Crystal record: Cu2GeSTe2 (P3m1)

This crystal was derived from Sn2GeSTe2 (P3m1; itself made from Sn2GeTe3 by substitution) by replacing Sn by Cu.

We optimised the atoms and lattice with plane-wave PBEsol in VASP, keeping the symmetry. For comparison we relaxed it with the machine-learned potential PET-MAD-S 1.6.

Computing times, on virtual CPUs of a shared server
Method | k-points | One run
PBEsol (VASP) | 10×10×3 | 6.4 min on 1 CPU
PET-MAD-S 1.6 | n/a | under 1 s on 1 CPU
One run is the wall time to compute the 6-atom cell from scratch, at fixed geometry with those k-points, plus any analysis of its bands, orbitals and charges, which differs between methods.

A machine-learned potential finds that this structure, once disturbed, distorts and gains at least 26 meV per atom. The density of states is a broadened average over interpolated bands, and can be 20% or more from the value at the Fermi level itself. The formation energy's elemental references include the S8 molecule.

data_Cu2GeSTe2
_symmetry_space_group_name_H-M 'P3m1'
_symmetry_Int_Tables_number 156
_cell_length_a 3.775
_cell_length_b 3.775
_cell_length_c 9.341
_cell_angle_alpha 90
_cell_angle_beta 90
_cell_angle_gamma 120
loop_
_atom_site_label
_atom_site_fract_x
_atom_site_fract_y
_atom_site_fract_z
S1 0.3333 0.6667 0.3121
Ge1 0 0 0.4742
Cu1 0.3333 0.6667 0.8397
Cu2 0.6667 0.3333 0.1902
Te1 0.6667 0.3333 0.6741
Te2 0 0 0.0097

Formation energy (eV/atom): PBEsol gives −0.048, PET-MAD-S 1.6 gives −0.009
Volume per atom (Å³): PBEsol gives 19.21, PET-MAD-S 1.6 gives 19.94
Density of states at E_F (states/eV per atom): PBEsol gives 0.58

It has no band gap in PBEsol, and the states at the Fermi level are mainly Te p and Cu d.

At 0 K, PET-MAD-S 1.6 finds it unstable, with imaginary vibration at the zone centre (down to 104i cm⁻¹).